Crystal record: RbKAuP (Ama2)

This crystal was built from RbKAgP (Ama2) by replacing Ag by Au.

How was it computed?
We optimised the atoms and lattice with plane-wave HSE06 in VASP, keeping the symmetry. We then ran SCAN (GPAW) on the result. For comparison we relaxed it with r2SCAN (VASP) and the machine-learned potential PET-OMat-S.

Computing times, on virtual CPUs of a shared Intel Xeon server
Method | k-points | One run
HSE06 (VASP) | 3×3×3 | not given
r2SCAN (VASP) | 4×4×4 | not given
SCAN (GPAW) | 4×4×4 | 2.6 min on 8 CPUs
TASK (GPAW) | 4×4×4 | 5.7 min on 6 CPUs
PBE0 (VASP) | 2×2×2 | not given
PET-OMat-S | n/a | under 1 s on 1 CPU
One run is the wall time to compute the 8-atom cell from scratch, at fixed geometry with those k-points, plus any analysis of its bands, orbitals and charges, which differs between methods. Semilocal runs correct the energies, forces and stresses of HSE06 (VASP) for a coarse k-mesh, and a single run's time leaves them out.

The formation energy's elemental references include orthorhombic P. The HSE06 k-mesh is coarse, which can put its gap about 0.05 eV off.

Where are the atoms?
The crystal is orthorhombic (Ama2). Its primitive cell in POSCAR format:
RbKAuP
1.0
6.4003 0 0
0 3.7501 5.0542
0 -3.7501 5.0542
P K Rb Au
2 2 2 2
Direct
0.25 0.0937 0.5706
0.75 0.5706 0.0937
0.25 0.5114 0.802
0.75 0.802 0.5114
0.25 0.8552 0.1453
0.75 0.1453 0.8552
0 0.327 0.327
0.5 0.327 0.327

What is known of its stability?
At 0 K, PET-OMat-S finds almost no stiffness against one strain.

What does the calculation predict?
Property | HSE06 | r2SCAN | PET-OMat-S | SCAN
Band gap (eV) | 1.54 | 1.17 | n/a | 1.13
Formation energy (eV/atom) | −0.490 | −0.581 | −0.491 | n/a
Volume per atom (Å³) | 30.33 | 29.78 | 31.35 | n/a
Harmonic-mean electron mass (m_e) | 0.363 | 0.367 | n/a | n/a
Harmonic-mean hole mass (m_e) | n/a | 1.72 | n/a | n/a

In HSE06 the gap is direct; the valence edge is mainly P p and Au d. PBE0 typically makes a semiconductor's gap 0.5 eV too wide. The hybrid PBE0 in the program VASP disagrees on the band gap, giving 2.23 eV.